Relaxed structures: Sc2RhPd

In Sc2RhPd, every Pd atom was replaced by Ni, Zn, Pt or Au. Each began in the structure of Sc2RhPd, and the atoms and the lattice relaxed within its symmetry.

Sc2RhPd (P4/mmm), relaxed in r2SCAN (our DFT code):
{"group": "P4/mmm", "cell": {"a": 3.217, "c": 6.647}, "sites": [["Pd", "1d", 0.5, 0.5, 0.5], ["Rh", "1c", 0.5, 0.5, 0], ["Sc", "2g", 0, 0, 0.2441]]}

Sc2RhPd (P4/mmm), relaxed in PBEsol (our DFT code):
{"group": "P4/mmm", "cell": {"a": 3.19, "c": 6.597}, "sites": [["Pd", "1d", 0.5, 0.5, 0.5], ["Rh", "1c", 0.5, 0.5, 0], ["Sc", "2g", 0, 0, 0.2441]]}

Sc2RhPd (P4/mmm), relaxed in LDA (VASP):
{"group": "P4/mmm", "cell": {"a": 3.16, "c": 6.539}, "sites": [["Pd", "1d", 0.5, 0.5, 0.5], ["Rh", "1c", 0.5, 0.5, 0], ["Sc", "2g", 0, 0, 0.2445]]}

Sc2RhPd (P4/mmm), relaxed in r2SCAN-L (VASP):
{"group": "P4/mmm", "cell": {"a": 3.229, "c": 6.675}, "sites": [["Pd", "1d", 0.5, 0.5, 0.5], ["Rh", "1c", 0.5, 0.5, 0], ["Sc", "2g", 0, 0, 0.2439]]}

Sc2RhPd (P4/mmm), relaxed in r2SCAN+rVV10 (our DFT code):
{"group": "P4/mmm", "cell": {"a": 3.206, "c": 6.621}, "sites": [["Pd", "1d", 0.5, 0.5, 0.5], ["Rh", "1c", 0.5, 0.5, 0], ["Sc", "2g", 0, 0, 0.2443]]}

Sc2RhPd (P4/mmm), relaxed in HSE06 (our DFT code) (doubtful: the k-mesh, or the interpolation on it, may be too coarse):
{"group": "P4/mmm", "cell": {"a": 3.24, "c": 6.557}, "sites": [["Pd", "1d", 0.5, 0.5, 0.5], ["Rh", "1c", 0.5, 0.5, 0], ["Sc", "2g", 0, 0, 0.2452]]}

Sc2RhNi (P4/mmm), relaxed in LDA (VASP):
{"group": "P4/mmm", "cell": {"a": 3.119, "c": 6.267}, "sites": [["Ni", "1d", 0.5, 0.5, 0.5], ["Rh", "1c", 0.5, 0.5, 0], ["Sc", "2g", 0, 0, 0.2556]]}

Sc2RhNi (P4/mmm), relaxed in r2SCAN-L (VASP):
{"group": "P4/mmm", "cell": {"a": 3.186, "c": 6.402}, "sites": [["Ni", "1d", 0.5, 0.5, 0.5], ["Rh", "1c", 0.5, 0.5, 0], ["Sc", "2g", 0, 0, 0.2551]]}

Sc2RhNi (P4/mmm), relaxed in r2SCAN+rVV10 (our DFT code):
{"group": "P4/mmm", "cell": {"a": 3.167, "c": 6.35}, "sites": [["Ni", "1d", 0.5, 0.5, 0.5], ["Rh", "1c", 0.5, 0.5, 0], ["Sc", "2g", 0, 0, 0.2548]]}

Sc2RhNi (P4/mmm), relaxed in HSE06 (our DFT code):
{"group": "P4/mmm", "cell": {"a": 3.172, "c": 6.405}, "sites": [["Ni", "1d", 0.5, 0.5, 0.5], ["Rh", "1c", 0.5, 0.5, 0], ["Sc", "2g", 0, 0, 0.2539]]}

Sc2RhZn (P4/mmm), relaxed in r2SCAN (our DFT code):
{"group": "P4/mmm", "cell": {"a": 3.22, "c": 6.764}, "sites": [["Rh", "1c", 0.5, 0.5, 0], ["Sc", "2g", 0, 0, 0.2388], ["Zn", "1d", 0.5, 0.5, 0.5]]}

Sc2RhZn (P4/mmm), relaxed in PBEsol (our DFT code):
{"group": "P4/mmm", "cell": {"a": 3.2, "c": 6.68}, "sites": [["Rh", "1c", 0.5, 0.5, 0], ["Sc", "2g", 0, 0, 0.2391], ["Zn", "1d", 0.5, 0.5, 0.5]]}

Sc2RhZn (P4/mmm), relaxed in LDA (VASP):
{"group": "P4/mmm", "cell": {"a": 3.166, "c": 6.606}, "sites": [["Rh", "1c", 0.5, 0.5, 0], ["Sc", "2g", 0, 0, 0.2402], ["Zn", "1d", 0.5, 0.5, 0.5]]}

Sc2RhZn (P4/mmm), relaxed in r2SCAN-L (VASP):
{"group": "P4/mmm", "cell": {"a": 3.238, "c": 6.728}, "sites": [["Rh", "1c", 0.5, 0.5, 0], ["Sc", "2g", 0, 0, 0.2402], ["Zn", "1d", 0.5, 0.5, 0.5]]}

Sc2RhZn (P4/mmm), relaxed in r2SCAN+rVV10 (our DFT code):
{"group": "P4/mmm", "cell": {"a": 3.208, "c": 6.738}, "sites": [["Rh", "1c", 0.5, 0.5, 0], ["Sc", "2g", 0, 0, 0.2393], ["Zn", "1d", 0.5, 0.5, 0.5]]}

Sc2RhZn (P4/mmm), relaxed in HSE06 (our DFT code):
{"group": "P4/mmm", "cell": {"a": 3.22, "c": 6.804}, "sites": [["Rh", "1c", 0.5, 0.5, 0], ["Sc", "2g", 0, 0, 0.2377], ["Zn", "1d", 0.5, 0.5, 0.5]]}

Sc2RhPt (P4/mmm), relaxed in PBEsol (our DFT code):
{"group": "P4/mmm", "cell": {"a": 3.222, "c": 6.448}, "sites": [["Pt", "1d", 0.5, 0.5, 0.5], ["Rh", "1c", 0.5, 0.5, 0], ["Sc", "2g", 0, 0, 0.2462]]}

Sc2RhPt (P4/mmm), relaxed in LDA (VASP):
{"group": "P4/mmm", "cell": {"a": 3.198, "c": 6.389}, "sites": [["Pt", "1d", 0.5, 0.5, 0.5], ["Rh", "1c", 0.5, 0.5, 0], ["Sc", "2g", 0, 0, 0.2459]]}

Sc2RhPt (P4/mmm), relaxed in r2SCAN-L (VASP):
{"group": "P4/mmm", "cell": {"a": 3.26, "c": 6.526}, "sites": [["Pt", "1d", 0.5, 0.5, 0.5], ["Rh", "1c", 0.5, 0.5, 0], ["Sc", "2g", 0, 0, 0.2464]]}

Sc2RhPt (P4/mmm), relaxed in r2SCAN+rVV10 (our DFT code):
{"group": "P4/mmm", "cell": {"a": 3.235, "c": 6.48}, "sites": [["Pt", "1d", 0.5, 0.5, 0.5], ["Rh", "1c", 0.5, 0.5, 0], ["Sc", "2g", 0, 0, 0.2466]]}

Sc2RhPt (P4/mmm), relaxed in HSE06 (our DFT code):
{"group": "P4/mmm", "cell": {"a": 3.242, "c": 6.517}, "sites": [["Pt", "1d", 0.5, 0.5, 0.5], ["Rh", "1c", 0.5, 0.5, 0], ["Sc", "2g", 0, 0, 0.2474]]}

Sc2RhAu (P4/mmm), relaxed in PBEsol (our DFT code):
{"group": "P4/mmm", "cell": {"a": 3.239, "c": 6.688}, "sites": [["Au", "1d", 0.5, 0.5, 0.5], ["Rh", "1c", 0.5, 0.5, 0], ["Sc", "2g", 0, 0, 0.2376]]}

Sc2RhAu (P4/mmm), relaxed in LDA (VASP):
{"group": "P4/mmm", "cell": {"a": 3.209, "c": 6.632}, "sites": [["Au", "1d", 0.5, 0.5, 0.5], ["Rh", "1c", 0.5, 0.5, 0], ["Sc", "2g", 0, 0, 0.2377]]}

Sc2RhAu (P4/mmm), relaxed in r2SCAN-L (VASP):
{"group": "P4/mmm", "cell": {"a": 3.278, "c": 6.767}, "sites": [["Au", "1d", 0.5, 0.5, 0.5], ["Rh", "1c", 0.5, 0.5, 0], ["Sc", "2g", 0, 0, 0.2375]]}

Sc2RhAu (P4/mmm), relaxed in r2SCAN+rVV10 (our DFT code):
{"group": "P4/mmm", "cell": {"a": 3.25, "c": 6.727}, "sites": [["Au", "1d", 0.5, 0.5, 0.5], ["Rh", "1c", 0.5, 0.5, 0], ["Sc", "2g", 0, 0, 0.2384]]}

Sc2RhAu (P4/mmm), relaxed in HSE06 (our DFT code) (doubtful: the k-mesh, or the interpolation on it, may be too coarse):
{"group": "P4/mmm", "cell": {"a": 3.197, "c": 7.054}, "sites": [["Au", "1d", 0.5, 0.5, 0.5], ["Rh", "1c", 0.5, 0.5, 0], ["Sc", "2g", 0, 0, 0.2324]]}

Sc2RhNi (P4/mmm), held on the lattice of Sc2RhPd, relaxed in r2SCAN (our DFT code):
{"group": "P4/mmm", "cell": {"a": 3.217, "c": 6.646}, "sites": [["Ni", "1d", 0.5, 0.5, 0.5], ["Rh", "1c", 0.5, 0.5, 0], ["Sc", "2g", 0, 0, 0.2521]]}

Sc2RhNi (P4/mmm), held on the lattice of Sc2RhPd, relaxed in PBEsol (our DFT code):
{"group": "P4/mmm", "cell": {"a": 3.19, "c": 6.597}, "sites": [["Ni", "1d", 0.5, 0.5, 0.5], ["Rh", "1c", 0.5, 0.5, 0], ["Sc", "2g", 0, 0, 0.2524]]}

Sc2RhNi (P4/mmm), held on the lattice of Sc2RhPd, relaxed in LDA (VASP):
{"group": "P4/mmm", "cell": {"a": 3.159, "c": 6.539}, "sites": [["Ni", "1d", 0.5, 0.5, 0.5], ["Rh", "1c", 0.5, 0.5, 0], ["Sc", "2g", 0, 0, 0.2529]]}

Sc2RhNi (P4/mmm), held on the lattice of Sc2RhPd, relaxed in r2SCAN-L (VASP):
{"group": "P4/mmm", "cell": {"a": 3.229, "c": 6.676}, "sites": [["Ni", "1d", 0.5, 0.5, 0.5], ["Rh", "1c", 0.5, 0.5, 0], ["Sc", "2g", 0, 0, 0.2526]]}

Sc2RhNi (P4/mmm), held on the lattice of Sc2RhPd, relaxed in r2SCAN+rVV10 (our DFT code):
{"group": "P4/mmm", "cell": {"a": 3.206, "c": 6.618}, "sites": [["Ni", "1d", 0.5, 0.5, 0.5], ["Rh", "1c", 0.5, 0.5, 0], ["Sc", "2g", 0, 0, 0.2524]]}

Sc2RhNi (P4/mmm), held on the lattice of Sc2RhPd, relaxed in HSE06 (our DFT code):
{"group": "P4/mmm", "cell": {"a": 3.238, "c": 6.564}, "sites": [["Ni", "1d", 0.5, 0.5, 0.5], ["Rh", "1c", 0.5, 0.5, 0], ["Sc", "2g", 0, 0, 0.2524]]}
